Triclinic InBi2AsTa4O16 from first principles

This crystal was modelled from BiTaO4 (P-1) by replacing 50% of the Bi by In in an ordered pattern, then replacing 50% of the In by As in an ordered pattern.

How was it computed?
We optimised the atoms and lattice with plane-wave r2SCAN in our DFT code. We then ran the hybrid HSE06 (VASP) on the result.

Computing times, on virtual CPUs of a shared AMD EPYC server
Method | k-points | One run
r2SCAN (our DFT code) | 4×3×3 | 2.2 min on 1 CPU
r2SCAN (our DFT code, second run) | 4×3×3 | 57 s on 1 CPU
HSE06 (VASP) | 2×2×2 | not given
DD-r2SCANH (our DFT code) | 2×2×2 | 69 s on 2 CPUs
One run is the wall time to compute the 24-atom cell from scratch, at fixed geometry with those k-points, plus any analysis of its bands, orbitals and charges, which differs between methods. One run of DD-r2SCANH (our DFT code) leaves out the run for its permittivity.

Spin-orbit coupling is left out of the properties listed below, though the crystal holds Bi. A static permittivity above about 25 can be sensitive to the pseudopotential for Ta. Programs then differ by 10 to 40%, and two that agree can share an error.

Where are the atoms?
The crystal is triclinic (P1). Its primitive cell in extended XYZ format, in Å:
24
Lattice="-5.3971 0.0288 0.0006 0.2895 -7.6257 -0.0018 0.2028 1.4172 7.57" pbc="T T T"
O 0.361 -5.049 6.625
O -5.178 -1.006 1.132
O -0.278 -6.504 2.257
O -4.844 0.263 5.079
O -0.139 -2.221 6.002
O -4.8 -4.001 1.579
O -0.414 -4.451 4.224
O -4.196 -1.958 3.373
O -1.775 -5.065 0.465
O -3.234 -1.092 7.165
O -2.029 -3.03 2.127
O -2.846 -3.266 5.379
O -2.281 -0.456 4.764
O -2.772 -5.54 3.019
O -2.527 -0.571 1.437
O -2.244 -5.617 6.249
Ta -1.147 -4.691 2.473
Ta -3.823 -1.447 5.131
Ta -1.13 -3.816 6.202
Ta -3.758 -2.424 1.475
As -1.036 -0.618 2.485
In -3.836 -5.358 4.828
Bi -1.209 0.224 6.495
Bi -3.724 -6.464 0.863

What does the calculation predict?
Band gap (eV): r2SCAN gives 3.18, HSE06 gives 3.97
Formation energy (eV/atom): r2SCAN gives −2.422
Volume per atom (Å³): r2SCAN gives 12.98
Mean static permittivity: r2SCAN gives 38.4

In r2SCAN the gap is indirect; the valence edge is mainly O p; the conduction edge is mainly Ta d.

What is known of its stability?
At 0 K, r2SCAN finds no imaginary vibration at the zone centre. Its r2SCAN energy of mixing from InBiTa2O8 and BiAsTa2O8 in the P-1 structure is +9 meV/atom.